Trigonal Hf2SeS from first principles

Hf2SeS was modelled from TiSe (P63/mmc) by making a 4 + 4 superlattice of Se and S (0001) planes, then replacing Ti by Hf.

How was it computed?
We optimised the atoms and lattice with plane-wave r2SCAN in our DFT code, keeping the symmetry. We then ran the hybrid HSE06 (our DFT code) on the result. For comparison we relaxed it with PBEsol (our DFT code) and the machine-learned potential MACE-MPA-0.

Computing times, on virtual CPUs of a shared AMD EPYC server
Method | k-points | One run
r2SCAN (our DFT code) | 11×11×1 | 97 s on 1 CPU
r2SCAN (VASP) | 11×11×1 | not given
PBEsol (our DFT code) | 11×11×1 | 52 s on 1 CPU
r2SCAN+rVV10 (our DFT code) | 11×11×1 | 80 s on 1 CPU
HSE06 (our DFT code) | 10×10×1 | 4.6 min on 8 CPUs
MACE-MPA-0 | n/a | under 1 s on 1 CPU
One run is the wall time to compute the 16-atom cell from scratch, at fixed geometry with those k-points, plus any analysis of its bands, orbitals and charges, which differs between methods.

The formation energy's elemental references include the S8 molecule. HSE06 tends to make a metal's bands too wide and its moments too large, so a GGA is often nearer to measurement. The density of states is a broadened average over interpolated bands, and can be 20% or more from the value at the Fermi level itself.

Where are the atoms?
{"space_group": "P-3m1 (No. 164)", "abc_angstrom": [3.388, 3.388, 29.052], "angles": [90, 90, 120], "sites": [["Hf", "2c", 0, 0, 0.2401], ["Hf", "1a", 0, 0, 0], ["Hf", "1b", 0, 0, 0.5], ["Hf", "2c", 0, 0, 0.1203], ["Hf", "2c", 0, 0, 0.3703], ["S", "2d", 0.6667, 0.3333, 0.1802], ["S", "2d", 0.3333, 0.6667, 0.0601], ["Se", "2d", 0.3333, 0.6667, 0.3052], ["Se", "2d", 0.6667, 0.3333, 0.4351]]}

What does the calculation predict?
Property | r2SCAN | HSE06 | PBEsol | MACE-MPA-0
Formation energy (eV/atom) | −1.371 | n/a | −1.367 | −1.233
Volume per atom (Å³) | 18.05 | n/a | 17.54 | 18.15
Bulk modulus (GPa) | n/a | n/a | n/a | 147
Density of states within 0.4 eV of E_F (states/eV per atom) | 0.32 | 0.25 | 0.33 | n/a

It has no band gap in r2SCAN, and the states at the Fermi level are mainly Hf d. It has none in HSE06 either.

What is known of its stability?
At 0 K, MACE-MPA-0 finds no imaginary vibration in a supercell of 64 atoms.